Relaxed structures: Na2TaO3

In Na2TaO3, one Na atom in 12 (site 2 of 3) was replaced by Ca, Cd or Pb. All runs used one cell of 36 atoms, in which the atoms and the lattice relaxed.

Ca substituting for Na (site 2 of 3) in Na2TaO3 (C2/m), 1 in 12, spin-polarized, relaxed in r2SCAN (VASP):
{"group": "C2/m", "cell": {"a": 11.286, "b": 9.096, "c": 9.184, "beta": 116.99}, "sites": [["Ca", "2a", 0, 0, 0], ["Na", "2c", 0, 0, 0.5], ["Na", "4g", 0, 0.3415, 0], ["Na", "4i", 0.1642, 0.5, 0.3316], ["Na", "4i", 0.1666, 0.5, 0.8333], ["Na", "8j", 0.1689, 0.1633, 0.3468], ["O", "4i", 0.0061, 0, 0.7559], ["O", "4i", 0.1577, 0.5, 0.574], ["O", "4i", 0.1724, 0.5, 0.09], ["O", "8j", 0.0088, 0.318, 0.7183], ["O", "8j", 0.1593, 0.1811, 0.611], ["O", "8j", 0.1708, 0.1804, 0.0507], ["Ta", "4h", 0, 0.3519, 0.5], ["Ta", "8j", 0.169, 0.1465, 0.8305]]}

Ca substituting for Na (site 2 of 3) in Na2TaO3 (C2/m), 1 in 12, spin-polarized, relaxed in PBEsol (Quantum ESPRESSO):
{"group": "C2/m", "cell": {"a": 11.312, "b": 9.079, "c": 9.199, "beta": 117.08}, "sites": [["Ca", "2a", 0, 0, 0], ["Na", "2c", 0, 0, 0.5], ["Na", "4g", 0, 0.342, 0], ["Na", "4i", 0.1645, 0.5, 0.3314], ["Na", "4i", 0.1664, 0.5, 0.833], ["Na", "8j", 0.169, 0.1635, 0.3446], ["O", "4i", 0.0073, 0, 0.7588], ["O", "4i", 0.156, 0.5, 0.5723], ["O", "4i", 0.1746, 0.5, 0.0912], ["O", "8j", 0.0093, 0.3166, 0.7183], ["O", "8j", 0.1582, 0.1825, 0.612], ["O", "8j", 0.1709, 0.1813, 0.0506], ["Ta", "4h", 0, 0.3509, 0.5], ["Ta", "8j", 0.1683, 0.1474, 0.8312]]}

Cd substituting for Na (site 2 of 3) in Na2TaO3 (C2/m), 1 in 12, relaxed in r2SCAN (VASP):
{"group": "C2/m", "cell": {"a": 11.441, "b": 9.119, "c": 9.261, "beta": 118.05}, "sites": [["Cd", "2a", 0, 0, 0], ["Na", "2c", 0, 0, 0.5], ["Na", "4g", 0, 0.3362, 0], ["Na", "4i", 0.1641, 0.5, 0.3328], ["Na", "4i", 0.1675, 0.5, 0.8338], ["Na", "8j", 0.1657, 0.1615, 0.3396], ["O", "4i", 0.0125, 0, 0.7531], ["O", "4i", 0.1569, 0.5, 0.574], ["O", "4i", 0.1727, 0.5, 0.0918], ["O", "8j", 0.0104, 0.3173, 0.7171], ["O", "8j", 0.1608, 0.1831, 0.6135], ["O", "8j", 0.1742, 0.1811, 0.0474], ["Ta", "4h", 0, 0.3524, 0.5], ["Ta", "8j", 0.1704, 0.148, 0.8304]]}

Cd substituting for Na (site 2 of 3) in Na2TaO3 (C2/m), 1 in 12, relaxed in PBEsol (Quantum ESPRESSO):
{"group": "C2/m", "cell": {"a": 11.522, "b": 9.123, "c": 9.317, "beta": 118.58}, "sites": [["Cd", "2a", 0, 0, 0], ["Na", "2c", 0, 0, 0.5], ["Na", "4g", 0, 0.336, 0], ["Na", "4i", 0.1629, 0.5, 0.3318], ["Na", "4i", 0.1685, 0.5, 0.8337], ["Na", "8j", 0.1653, 0.1615, 0.338], ["O", "4i", 0.0143, 0, 0.7521], ["O", "4i", 0.1548, 0.5, 0.5722], ["O", "4i", 0.1753, 0.5, 0.0942], ["O", "8j", 0.0113, 0.3159, 0.7163], ["O", "8j", 0.16, 0.1854, 0.6152], ["O", "8j", 0.1756, 0.1839, 0.0462], ["Ta", "4h", 0, 0.3514, 0.5], ["Ta", "8j", 0.1697, 0.149, 0.8307]]}

Pb substituting for Na (site 2 of 3) in Na2TaO3 (C2/m), 1 in 12, spin-polarized, relaxed in r2SCAN (VASP):
{"group": "C2/m", "cell": {"a": 11.471, "b": 9.135, "c": 9.354, "beta": 118.31}, "sites": [["Na", "2c", 0, 0, 0.5], ["Na", "4g", 0, 0.3396, 0], ["Na", "4i", 0.1609, 0.5, 0.331], ["Na", "4i", 0.1655, 0.5, 0.8355], ["Na", "8j", 0.168, 0.163, 0.3499], ["O", "4i", 0.0081, 0, 0.7445], ["O", "4i", 0.1573, 0.5, 0.5754], ["O", "4i", 0.1707, 0.5, 0.0928], ["O", "8j", 0.01, 0.317, 0.7147], ["O", "8j", 0.1612, 0.1825, 0.6125], ["O", "8j", 0.1757, 0.1849, 0.0472], ["Pb", "2a", 0, 0, 0], ["Ta", "4h", 0, 0.3525, 0.5], ["Ta", "8j", 0.1711, 0.1462, 0.8277]]}

Pb substituting for Na (site 2 of 3) in Na2TaO3 (C2/m), 1 in 12, spin-polarized, relaxed in PBEsol (Quantum ESPRESSO):
{"group": "C2/m", "cell": {"a": 11.509, "b": 9.122, "c": 9.381, "beta": 118.53}, "sites": [["Na", "2c", 0, 0, 0.5], ["Na", "4g", 0, 0.34, 0], ["Na", "4i", 0.1618, 0.5, 0.3314], ["Na", "4i", 0.1662, 0.5, 0.8347], ["Na", "8j", 0.1677, 0.163, 0.3493], ["O", "4i", 0.0097, 0, 0.7467], ["O", "4i", 0.1557, 0.5, 0.5733], ["O", "4i", 0.1729, 0.5, 0.0943], ["O", "8j", 0.0109, 0.3155, 0.7146], ["O", "8j", 0.1604, 0.184, 0.6135], ["O", "8j", 0.1761, 0.186, 0.0466], ["Pb", "2a", 0, 0, 0], ["Ta", "4h", 0, 0.3517, 0.5], ["Ta", "8j", 0.1706, 0.1473, 0.8281]]}
